TiPtNiMg (F-43m)

TiPtNiMg was derived from TiPtNiZn (I-4m2) by replacing Zn by Mg.

How was it computed?
Structure relaxed by r2SCAN in the program VASP. Also run on that structure: RPA@r2SCAN (VASP). Relaxed separately: PBEsol (GPAW) and the machine-learned potential SevenNet-0.

Computing times, on virtual CPUs of a shared Intel Xeon server
Method | k-points | One run
r2SCAN (VASP) | 14×14×14 | not given
r2SCAN (GPAW) | 14×14×14 | 2.5 min on 8 CPUs
PBEsol (GPAW) | 14×14×14 | 1.7 min on 2 CPUs
LAK (VASP) | 14×14×14 | not given
RPA@r2SCAN (VASP) | n/a | not given
SevenNet-0 | n/a | under 1 s on 1 CPU
One run is the wall time to compute the 4-atom cell from scratch, at fixed geometry with those k-points, plus any analysis of its bands, orbitals and charges, which differs between methods. The RPA's time for a cell covers about twenty starts of its program, on the primitive cell and several k-meshes, which count as one run.

The cell's proportions changed by 35% as it relaxed. The properties listed below are for a state with no moment on Ni. The RPA's numerical error is about 5 meV per atom in a crystal with a clear gap and 15 in one without, or at times three times that, so it doesn't resolve smaller differences. Its formation energies count from magnetic elements whose own energies can be 0.1 to 0.2 eV per atom off. The Fermi velocity is from interpolated bands, which at times puts it 10 to 20% too low. The density of states is a broadened average over interpolated bands, and can be 20% or more from the value at the Fermi level itself.

Where are the atoms?
The crystal is cubic, F-43m (No. 216), with a = 6.147 Å. Its sites are Ti 4a (0, 0, 0); Ni 4c (1/4, 1/4, 1/4); Mg 4b (0, 0, 1/2); Pt 4d (1/4, 1/4, 3/4).

What is known of its stability?
At 0 K, SevenNet-0 finds no imaginary vibration in a supercell of 32 atoms.

What does the calculation predict?
Property | r2SCAN | PBEsol | RPA@r2SCAN | SevenNet-0
Formation energy (eV/atom) | −0.654 | −0.586 | −0.612 | −0.688
Volume per atom (Å³) | 14.51 | 14.34 | n/a | 14.80
Bulk modulus (GPa) | n/a | n/a | n/a | 149
Density of states at E_F (states/eV per atom) | 0.72 | 0.78 | n/a | n/a
Mean Fermi velocity (10⁵ m/s) | 4.0 | 3.7 | n/a | n/a

It has no band gap in r2SCAN, and the states at the Fermi level are mainly Ni d and Ti d.